Relaxed structures: Mn3Fe2Ni2

Hydrostatic pressure was applied to Mn3Fe2Ni2. The atoms and the lattice relaxed at each pressure.

Mn3Fe2Ni2 (Imm2), at 5 GPa, spin-polarized, relaxed in PBEsol (doubtful):
{"group": "Imm2", "cell": {"a": 2.429, "b": 3.464, "c": 17.12}, "sites": [["Fe", "2a", 0, 0, 0.2868], ["Fe", "2a", 0, 0, 0.7152], ["Mn", "2a", 0, 0, 0.0004], ["Mn", "2a", 0, 0, 0.5706], ["Mn", "2a", 0, 0, 0.8549], ["Ni", "2a", 0, 0, 0.1453], ["Ni", "2a", 0, 0, 0.4269]]}

Mn3Fe2Ni2 (Imm2), at 10 GPa, spin-polarized, relaxed in PBEsol (doubtful):
{"group": "Imm2", "cell": {"a": 2.4, "b": 3.461, "c": 16.929}, "sites": [["Fe", "2a", 0, 0, 0.2867], ["Fe", "2a", 0, 0, 0.7149], ["Mn", "2a", 0, 0, 0.0001], ["Mn", "2a", 0, 0, 0.5706], ["Mn", "2a", 0, 0, 0.8556], ["Ni", "2a", 0, 0, 0.1448], ["Ni", "2a", 0, 0, 0.4273]]}

Mn3Fe2Ni2 (Imm2), at 15 GPa, spin-polarized, relaxed in PBEsol (doubtful):
{"group": "Imm2", "cell": {"a": 2.374, "b": 3.458, "c": 16.76}, "sites": [["Fe", "2a", 0, 0, 0.2865], ["Fe", "2a", 0, 0, 0.7146], ["Mn", "2a", 0, 0, 0.0001], ["Mn", "2a", 0, 0, 0.5707], ["Mn", "2a", 0, 0, 0.8562], ["Ni", "2a", 0, 0, 0.1443], ["Ni", "2a", 0, 0, 0.4276]]}

Mn3Fe2Ni2 (Imm2), at 20 GPa, spin-polarized, relaxed in PBEsol (doubtful):
{"group": "Imm2", "cell": {"a": 2.352, "b": 3.453, "c": 16.628}, "sites": [["Fe", "2a", 0, 0, 0.2864], ["Fe", "2a", 0, 0, 0.7145], ["Mn", "2a", 0, 0, 0.0004], ["Mn", "2a", 0, 0, 0.5704], ["Mn", "2a", 0, 0, 0.8566], ["Ni", "2a", 0, 0, 0.144], ["Ni", "2a", 0, 0, 0.4277]]}
